Relaxed structures: Zn8S5Se3

Biaxial strain was applied to Zn8S5Se3 in the (0001) plane. Positive strain is tensile. The atoms and the rest of the lattice relaxed, so that the only stress is the imposed one.

Zn8S5Se3 (P3m1), relaxed in r2SCAN (VASP):
{"group": "P3m1", "cell": {"a": 3.879, "c": 25.429}, "sites": [["S", "1b", "1/3", "2/3", 0.3439], ["S", "1b", "1/3", "2/3", 0.5963], ["S", "1b", "1/3", "2/3", 0.8387], ["S", "1c", "2/3", "1/3", 0.223], ["S", "1c", "2/3", "1/3", 0.7177], ["Se", "1a", 0, 0, 0.4694], ["Se", "1a", 0, 0, 0.9644], ["Se", "1b", "1/3", "2/3", 0.0957], ["Zn", "1a", 0, 0, 0.3728], ["Zn", "1a", 0, 0, 0.8678], ["Zn", "1b", "1/3", "2/3", 0.252], ["Zn", "1b", "1/3", "2/3", 0.5048], ["Zn", "1b", "1/3", "2/3", 0.7468], ["Zn", "1b", "1/3", "2/3", 0.9997], ["Zn", "1c", "2/3", "1/3", 0.1313], ["Zn", "1c", "2/3", "1/3", 0.6256]]}

Zn8S5Se3 (P3m1), -2% biaxial strain in the (0001) plane, relaxed in r2SCAN (VASP):
{"group": "P3m1", "cell": {"a": 3.802, "c": 25.738}, "sites": [["S", "1b", "1/3", "2/3", 0.3432], ["S", "1b", "1/3", "2/3", 0.5957], ["S", "1b", "1/3", "2/3", 0.838], ["S", "1c", "2/3", "1/3", 0.2222], ["S", "1c", "2/3", "1/3", 0.717], ["Se", "1a", 0, 0, 0.4687], ["Se", "1a", 0, 0, 0.9636], ["Se", "1b", "1/3", "2/3", 0.0948], ["Zn", "1a", 0, 0, 0.3736], ["Zn", "1a", 0, 0, 0.8684], ["Zn", "1b", "1/3", "2/3", 0.0005], ["Zn", "1b", "1/3", "2/3", 0.2527], ["Zn", "1b", "1/3", "2/3", 0.5057], ["Zn", "1b", "1/3", "2/3", 0.7475], ["Zn", "1c", "2/3", "1/3", 0.132], ["Zn", "1c", "2/3", "1/3", 0.6263]]}

Zn8S5Se3 (P3m1), -2% biaxial strain in the (0001) plane, relaxed in PBEsol (VASP):
{"group": "P3m1", "cell": {"a": 3.782, "c": 25.63}, "sites": [["S", "1b", "1/3", "2/3", 0.3432], ["S", "1b", "1/3", "2/3", 0.5958], ["S", "1b", "1/3", "2/3", 0.8378], ["S", "1c", "2/3", "1/3", 0.2223], ["S", "1c", "2/3", "1/3", 0.7169], ["Se", "1a", 0, 0, 0.4686], ["Se", "1a", 0, 0, 0.9633], ["Se", "1b", "1/3", "2/3", 0.0948], ["Zn", "1a", 0, 0, 0.3736], ["Zn", "1a", 0, 0, 0.8682], ["Zn", "1b", "1/3", "2/3", 0.0005], ["Zn", "1b", "1/3", "2/3", 0.2528], ["Zn", "1b", "1/3", "2/3", 0.506], ["Zn", "1b", "1/3", "2/3", 0.7474], ["Zn", "1c", "2/3", "1/3", 0.1322], ["Zn", "1c", "2/3", "1/3", 0.6263]]}

Zn8S5Se3 (P3m1), -1% biaxial strain in the (0001) plane, relaxed in r2SCAN (VASP):
{"group": "P3m1", "cell": {"a": 3.84, "c": 25.585}, "sites": [["S", "1b", "1/3", "2/3", 0.3435], ["S", "1b", "1/3", "2/3", 0.596], ["S", "1b", "1/3", "2/3", 0.8384], ["S", "1c", "2/3", "1/3", 0.2225], ["S", "1c", "2/3", "1/3", 0.7173], ["Se", "1a", 0, 0, 0.4691], ["Se", "1a", 0, 0, 0.964], ["Se", "1b", "1/3", "2/3", 0.0953], ["Zn", "1a", 0, 0, 0.3732], ["Zn", "1a", 0, 0, 0.8681], ["Zn", "1b", "1/3", "2/3", 0.0001], ["Zn", "1b", "1/3", "2/3", 0.2524], ["Zn", "1b", "1/3", "2/3", 0.5053], ["Zn", "1b", "1/3", "2/3", 0.7472], ["Zn", "1c", "2/3", "1/3", 0.1316], ["Zn", "1c", "2/3", "1/3", 0.6259]]}

Zn8S5Se3 (P3m1), -1% biaxial strain in the (0001) plane, relaxed in PBEsol (VASP):
{"group": "P3m1", "cell": {"a": 3.82, "c": 25.465}, "sites": [["S", "1b", "1/3", "2/3", 0.3436], ["S", "1b", "1/3", "2/3", 0.5961], ["S", "1b", "1/3", "2/3", 0.8383], ["S", "1c", "2/3", "1/3", 0.2227], ["S", "1c", "2/3", "1/3", 0.7174], ["Se", "1a", 0, 0, 0.469], ["Se", "1a", 0, 0, 0.9638], ["Se", "1b", "1/3", "2/3", 0.0952], ["Zn", "1a", 0, 0, 0.3732], ["Zn", "1a", 0, 0, 0.8679], ["Zn", "1b", "1/3", "2/3", 0.0001], ["Zn", "1b", "1/3", "2/3", 0.2524], ["Zn", "1b", "1/3", "2/3", 0.5055], ["Zn", "1b", "1/3", "2/3", 0.7471], ["Zn", "1c", "2/3", "1/3", 0.1318], ["Zn", "1c", "2/3", "1/3", 0.626]]}

Zn8S5Se3 (P3m1), +1% biaxial strain in the (0001) plane, relaxed in r2SCAN (VASP):
{"group": "P3m1", "cell": {"a": 3.918, "c": 25.279}, "sites": [["S", "1b", "1/3", "2/3", 0.3442], ["S", "1b", "1/3", "2/3", 0.5966], ["S", "1b", "1/3", "2/3", 0.8391], ["S", "1c", "2/3", "1/3", 0.2231], ["S", "1c", "2/3", "1/3", 0.7181], ["Se", "1a", 0, 0, 0.4699], ["Se", "1a", 0, 0, 0.9649], ["Se", "1b", "1/3", "2/3", 0.0959], ["Zn", "1a", 0, 0, 0.3727], ["Zn", "1a", 0, 0, 0.8676], ["Zn", "1b", "1/3", "2/3", 0.2517], ["Zn", "1b", "1/3", "2/3", 0.5044], ["Zn", "1b", "1/3", "2/3", 0.7466], ["Zn", "1b", "1/3", "2/3", 0.9992], ["Zn", "1c", "2/3", "1/3", 0.1307], ["Zn", "1c", "2/3", "1/3", 0.6253]]}

Zn8S5Se3 (P3m1), +2% biaxial strain in the (0001) plane, relaxed in r2SCAN (VASP):
{"group": "P3m1", "cell": {"a": 3.957, "c": 25.132}, "sites": [["S", "1b", "1/3", "2/3", 0.3445], ["S", "1b", "1/3", "2/3", 0.5969], ["S", "1b", "1/3", "2/3", 0.8394], ["S", "1c", "2/3", "1/3", 0.2234], ["S", "1c", "2/3", "1/3", 0.7184], ["Se", "1a", 0, 0, 0.4703], ["Se", "1a", 0, 0, 0.9653], ["Se", "1b", "1/3", "2/3", 0.0962], ["Zn", "1a", 0, 0, 0.3725], ["Zn", "1a", 0, 0, 0.8674], ["Zn", "1b", "1/3", "2/3", 0.2513], ["Zn", "1b", "1/3", "2/3", 0.504], ["Zn", "1b", "1/3", "2/3", 0.7462], ["Zn", "1b", "1/3", "2/3", 0.9987], ["Zn", "1c", "2/3", "1/3", 0.1304], ["Zn", "1c", "2/3", "1/3", 0.6251]]}

Zn8S5Se3 (P3m1), +2% biaxial strain in the (0001) plane, other dimensions held, relaxed in r2SCAN (VASP):
{"group": "P3m1", "cell": {"a": 3.957, "c": 25.429}, "sites": [["S", "1b", "1/3", "2/3", 0.3442], ["S", "1b", "1/3", "2/3", 0.5965], ["S", "1b", "1/3", "2/3", 0.8391], ["S", "1c", "2/3", "1/3", 0.2231], ["S", "1c", "2/3", "1/3", 0.718], ["Se", "1a", 0, 0, 0.47], ["Se", "1a", 0, 0, 0.9651], ["Se", "1b", "1/3", "2/3", 0.0961], ["Zn", "1a", 0, 0, 0.3727], ["Zn", "1a", 0, 0, 0.8677], ["Zn", "1b", "1/3", "2/3", 0.2517], ["Zn", "1b", "1/3", "2/3", 0.5043], ["Zn", "1b", "1/3", "2/3", 0.7466], ["Zn", "1b", "1/3", "2/3", 0.9992], ["Zn", "1c", "2/3", "1/3", 0.1306], ["Zn", "1c", "2/3", "1/3", 0.6252]]}

Zn8S5Se3 (P3m1), +2% biaxial strain in the (0001) plane, other dimensions held, relaxed in PBEsol (VASP):
{"group": "P3m1", "cell": {"a": 3.936, "c": 25.302}, "sites": [["S", "1b", "1/3", "2/3", 0.3442], ["S", "1b", "1/3", "2/3", 0.5968], ["S", "1b", "1/3", "2/3", 0.8391], ["S", "1c", "2/3", "1/3", 0.2233], ["S", "1c", "2/3", "1/3", 0.7182], ["Se", "1a", 0, 0, 0.47], ["Se", "1a", 0, 0, 0.9649], ["Se", "1b", "1/3", "2/3", 0.0961], ["Zn", "1a", 0, 0, 0.3725], ["Zn", "1a", 0, 0, 0.8673], ["Zn", "1b", "1/3", "2/3", 0.2516], ["Zn", "1b", "1/3", "2/3", 0.5045], ["Zn", "1b", "1/3", "2/3", 0.7465], ["Zn", "1b", "1/3", "2/3", 0.9992], ["Zn", "1c", "2/3", "1/3", 0.1308], ["Zn", "1c", "2/3", "1/3", 0.6254]]}
